Relaxed structures: InSe

Sheets with different numbers of (001) layers were taken from layered InSe, stacked as in the bulk. Each sheet stands free in vacuum, and its atoms and in-plane lattice relaxed.

A sheet of InSe (C2/m), 4 layers, relaxed in r2SCAN+D3(BJ) (VASP):
16
Lattice="4.0736 0 0 -2.0368 5.7644 0 0 0 28.7205" pbc="T T F"
Se 2.037 2.654 5.764
In 0 1.585 7.117
In 2.037 4.592 7.636
Se 0 3.524 8.987
Se 2.037 0.936 10.457
In 2.037 5.644 11.825
In 2.037 2.908 12.267
Se 0 1.852 13.634
Se 0 5.022 15.087
In 2.037 3.966 16.454
In 2.037 1.23 16.896
Se 0 0.173 18.264
Se 0 3.35 19.733
In 2.037 2.282 21.084
In 0 5.289 21.603
Se 2.037 4.22 22.956
